Relaxed structures: Ba2Fe2OS2F2

One point defect at a time was put into Ba2Fe2OS2F2: O vacancy; S vacancy. The perfect cell has 36 atoms. Its lattice was held, and the atoms relaxed.

Ba2Fe2OS2F2 (I4/mmm), spin-polarized, relaxed in r2SCAN:
{"group": "I4/mmm", "cell": {"a": 4.104, "c": 19.228}, "sites": [["Ba", "4e", 0, 0, 0.1659], ["F", "4d", 0, 0.5, 0.25], ["Fe", "4c", 0, 0.5, 0], ["O", "2a", 0, 0, 0], ["S", "4e", 0, 0, 0.4147]]}

Ba2Fe2OS2F2 (I4/mmm), spin-polarized, relaxed in PBEsol:
{"group": "I4/mmm", "cell": {"a": 4.029, "c": 18.97}, "sites": [["Ba", "4e", 0, 0, 0.1648], ["F", "4d", 0, 0.5, 0.25], ["Fe", "4c", 0, 0.5, 0], ["O", "2a", 0, 0, 0], ["S", "4e", 0, 0, 0.4161]]}

A neutral O vacancy in Ba2Fe2OS2F2 (I4/mmm), 36-atom cell, spin-polarized, relaxed in r2SCAN:
{"group": "C2/m", "cell": {"a": 11.608, "b": 11.608, "c": 10.042, "beta": 106.8}, "sites": [["Ba", "4i", 0.0786, 0.5, 0.3245], ["Ba", "4i", 0.0892, 0, 0.3462], ["Ba", "8j", 0.1678, 0.252, 0.672], ["F", "4h", 0, 0.1294, 0.5], ["F", "4h", 0, 0.3774, 0.5], ["F", "8j", 0.244, 0.374, 0.4896], ["Fe", "8j", 0.11, 0.1102, 0.999], ["Fe", "8j", 0.1303, 0.3698, 0.0012], ["O", "2b", 0, 0.5, 0], ["O", "4e", 0.25, 0.25, 0], ["S", "4i", 0.1962, 0, 0.8289], ["S", "4i", 0.2185, 0.5, 0.8314], ["S", "8j", 0.0426, 0.2391, 0.1696]]}

A neutral O vacancy in Ba2Fe2OS2F2 (I4/mmm), 36-atom cell, spin-polarized, relaxed in PBEsol:
{"group": "C2/m", "cell": {"a": 11.394, "b": 11.394, "c": 9.903, "beta": 106.72}, "sites": [["Ba", "4i", 0.079, 0.5, 0.3241], ["Ba", "4i", 0.0873, 0, 0.3409], ["Ba", "8j", 0.1683, 0.2516, 0.6737], ["F", "4h", 0, 0.1285, 0.5], ["F", "4h", 0, 0.3769, 0.5], ["F", "8j", 0.2451, 0.3742, 0.4916], ["Fe", "8j", 0.1136, 0.1138, 0.9992], ["Fe", "8j", 0.1283, 0.3717, 0.0009], ["O", "2b", 0, 0.5, 0], ["O", "4e", 0.25, 0.25, 0], ["S", "4i", 0.1984, 0, 0.8314], ["S", "4i", 0.2175, 0.5, 0.8337], ["S", "8j", 0.042, 0.2407, 0.1673]]}

A neutral S vacancy in Ba2Fe2OS2F2 (I4/mmm), 36-atom cell, spin-polarized, relaxed in r2SCAN:
35
Lattice="-8.2082 0 0 0 8.2082 0 2.052 2.052 -9.6139" pbc="T T T"
Fe -0.003 2.232 -9.524
Fe -0.001 5.979 -9.53
Fe -5.976 8.205 -9.524
Fe -2.229 8.207 -9.53
S -0.006 8.203 -8.271
S -4.091 4.117 -7.996
S -0.008 4.111 -7.953
S -4.097 8.2 -7.953
Ba -6.142 2.066 -6.454
Ba -2.068 2.068 -6.385
Ba -6.14 6.14 -6.385
Ba -2.065 6.143 -6.392
F 0.009 2.043 -4.829
F -4.116 2.054 -4.798
F -6.154 4.093 -4.798
F -6.166 8.218 -4.829
F -2.053 4.128 -4.71
F -4.08 6.155 -4.71
F -0.021 6.162 -4.741
F -2.046 8.187 -4.741
Ba -4.15 4.058 -3.108
Ba 0.046 4.056 -3.126
Ba -4.152 8.254 -3.126
Ba 0.045 8.253 -3.128
S -6.163 2.045 -1.671
S -2.048 2.044 -1.669
S -6.164 6.16 -1.669
O -4.063 4.145 -0.169
O -0.041 4.143 -0.151
O -4.065 8.167 -0.151
O -0.037 8.171 -0.117
Fe -4.033 2.053 -0.017
Fe -0.07 2.056 -0.019
Fe -6.155 4.175 -0.017
Fe -6.152 8.138 -0.019

A neutral S vacancy in Ba2Fe2OS2F2 (I4/mmm), 36-atom cell, spin-polarized, relaxed in PBEsol:
35
Lattice="-8.0571 0 0 0 8.0571 0 2.0143 2.0143 -9.485" pbc="T T T"
Fe -0.002 2.175 -9.406
Fe -0.001 5.885 -9.406
Fe -5.882 8.055 -9.406
Fe -2.172 8.057 -9.406
S -0.005 8.053 -8.05
S -4.022 4.036 -7.919
S -0.007 4.034 -7.848
S -4.023 8.05 -7.848
Ba -6.042 2.016 -6.366
Ba -2.016 2.016 -6.314
Ba -6.041 6.041 -6.314
Ba -2.016 6.042 -6.328
F -4.037 2.015 -4.731
F 0.007 2.008 -4.737
F -6.042 4.02 -4.731
F -2.015 4.049 -4.667
F -4.008 6.042 -4.667
F -0.02 6.047 -4.674
F -2.01 8.037 -4.674
F -6.049 8.065 -4.737
Ba -4.06 3.997 -3.069
Ba 0.031 3.996 -3.075
Ba -4.061 8.088 -3.075
Ba 0.03 8.087 -3.069
S -6.046 2.011 -1.626
S -2.011 2.011 -1.634
S -6.046 6.046 -1.634
O -3.986 4.071 -0.183
O -0.043 4.072 -0.174
O -3.985 8.014 -0.174
O -0.04 8.017 -0.147
Fe -3.986 2.015 -0.019
Fe -0.042 2.018 -0.02
Fe -6.043 4.071 -0.019
Fe -6.039 8.015 -0.02
